Computed properties of In2ScBN4 (R3m)

In2ScBN4 was modelled from In2AlBN4 (R3m; itself made from AlN by substitution) by replacing Al by Sc.

We optimised the atoms and lattice with plane-wave HSE06 in VASP, keeping the symmetry. For comparison we relaxed it with r2SCAN (VASP) and the machine-learned potential PET-OMAD-S.

Computing times, on virtual CPUs of a shared Intel Xeon server
Method | k-points | One run
HSE06 (VASP) | 5×5×5 | 29 min on 16 CPUs
r2SCAN (VASP) | 10×10×10 | 5.3 min on 2 CPUs
PET-OMAD-S | n/a | under 1 s on 1 CPU
One run is the wall time to compute the 8-atom cell from scratch, at fixed geometry with those k-points, plus any analysis of its bands, orbitals and charges, which differs between methods. Semilocal runs correct the energies, forces and stresses of HSE06 (VASP) for a coarse k-mesh, and a single run's time leaves them out.

A machine-learned potential finds that this structure, once disturbed, distorts and gains at least 274 meV per atom. The HSE06 k-mesh is coarse, which can put its gap about 0.05 eV off.

data_In2ScBN4
_symmetry_space_group_name_H-M 'R3m'
_symmetry_Int_Tables_number 160
_cell_length_a 3.32
_cell_length_b 3.32
_cell_length_c 32.369
_cell_angle_alpha 90
_cell_angle_beta 90
_cell_angle_gamma 120
loop_
_atom_site_label
_atom_site_fract_x
_atom_site_fract_y
_atom_site_fract_z
B1 0 0 0.7443
N1 0 0 0.6994
N2 0 0 0.4269
N3 0 0 0.1875
N4 0 0 0.9415
Sc1 0 0 0.2508
In1 0 0 0.0068
In2 0 0 0.4928

At 0 K, PET-OMAD-S finds it unstable, with imaginary vibration at the zone centre (down to 176i cm⁻¹).

Property | Method and value
Band gap (eV) | HSE06 gives 1.76, r2SCAN gives 1.00
Formation energy (eV/atom) | HSE06 gives −0.250, r2SCAN gives −0.378, PET-OMAD-S gives −0.323
Volume per atom (Å³) | HSE06 gives 12.87, r2SCAN gives 13.02, PET-OMAD-S gives 12.79
Harmonic-mean electron mass (m_e) | r2SCAN gives 0.160
Harmonic-mean hole mass (m_e) | r2SCAN gives 0.56

In HSE06 the gap is nearly direct; the valence edge is mainly N p.